Relaxed structures: Ba2SrCaTi4O12

Biaxial strain was applied to Ba2SrCaTi4O12 in the (110) plane. Positive strain is tensile. Indices refer to the conventional cell of the ordered crystal (I4/mmm). On the tetragonal axes of the simpler crystal in which Ca and Sr aren't told apart, (110) is of the type {100}. The atoms and the rest of the lattice relaxed, so that the only stress is the imposed one.

Ba2SrCaTi4O12 (I4/mmm), -2% biaxial strain in the (110) plane, relaxed in LDA:
{"group": "Fmmm", "cell": {"a": 7.613, "b": 7.881, "c": 15.202}, "sites": [["Ba", "8i", 0, 0, 0.2502], ["Ca", "4b", 0, 0, 0.5], ["O", "8e", 0.25, 0.25, 0], ["O", "8f", 0.25, 0.25, 0.25], ["O", "16m", 0, 0.2432, 0.1209], ["O", "16n", 0.2402, 0, 0.3817], ["Sr", "4a", 0, 0, 0], ["Ti", "16j", 0.25, 0.25, 0.1222]]}

Ba2SrCaTi4O12 (I4/mmm), -1% biaxial strain in the (110) plane, relaxed in LDA:
{"group": "Fmmm", "cell": {"a": 7.691, "b": 7.824, "c": 15.357}, "sites": [["Ba", "8i", 0, 0, 0.2503], ["Ca", "4b", 0, 0, 0.5], ["O", "8e", 0.25, 0.25, 0], ["O", "8f", 0.25, 0.25, 0.25], ["O", "16m", 0, 0.246, 0.1204], ["O", "16n", 0.243, 0, 0.3811], ["Sr", "4a", 0, 0, 0], ["Ti", "16j", 0.25, 0.25, 0.1221]]}

Ba2SrCaTi4O12 (I4/mmm), +1% biaxial strain in the (110) plane, relaxed in LDA:
{"group": "Fmmm", "cell": {"a": 7.713, "b": 7.846, "c": 15.668}, "sites": [["Ba", "8i", 0, 0, 0.2496], ["Ca", "4a", 0, 0, 0], ["O", "8e", 0.25, 0.25, 0], ["O", "8f", 0.25, 0.25, 0.25], ["O", "16m", 0, 0.2444, 0.3794], ["O", "16n", 0.2418, 0, 0.1189], ["Sr", "4b", 0, 0, 0.5], ["Ti", "16j", 0.25, 0.25, 0.1218]]}

Ba2SrCaTi4O12 (I4/mmm), +2% biaxial strain in the (110) plane, relaxed in LDA:
{"group": "Fmmm", "cell": {"a": 7.662, "b": 7.924, "c": 15.823}, "sites": [["Ba", "8i", 0, 0, 0.2496], ["Ca", "4a", 0, 0, 0], ["O", "8e", 0.25, 0.25, 0], ["O", "8f", 0.25, 0.25, 0.25], ["O", "16m", 0, 0.2393, 0.3788], ["O", "16n", 0.2369, 0, 0.1182], ["Sr", "4b", 0, 0, 0.5], ["Ti", "16j", 0.25, 0.25, 0.1216]]}

Ba2SrCaTi4O12 (I4/mmm), +2% biaxial strain in the (110) plane, other dimensions held, relaxed in LDA:
{"group": "Fmmm", "cell": {"a": 7.768, "b": 7.924, "c": 15.823}, "sites": [["Ba", "8i", 0, 0, 0.2496], ["Ca", "4a", 0, 0, 0], ["O", "8e", 0.25, 0.25, 0], ["O", "8f", 0.25, 0.25, 0.25], ["O", "16m", 0, 0.2448, 0.3794], ["O", "16n", 0.2424, 0, 0.1189], ["Sr", "4b", 0, 0, 0.5], ["Ti", "16j", 0.25, 0.25, 0.1216]]}
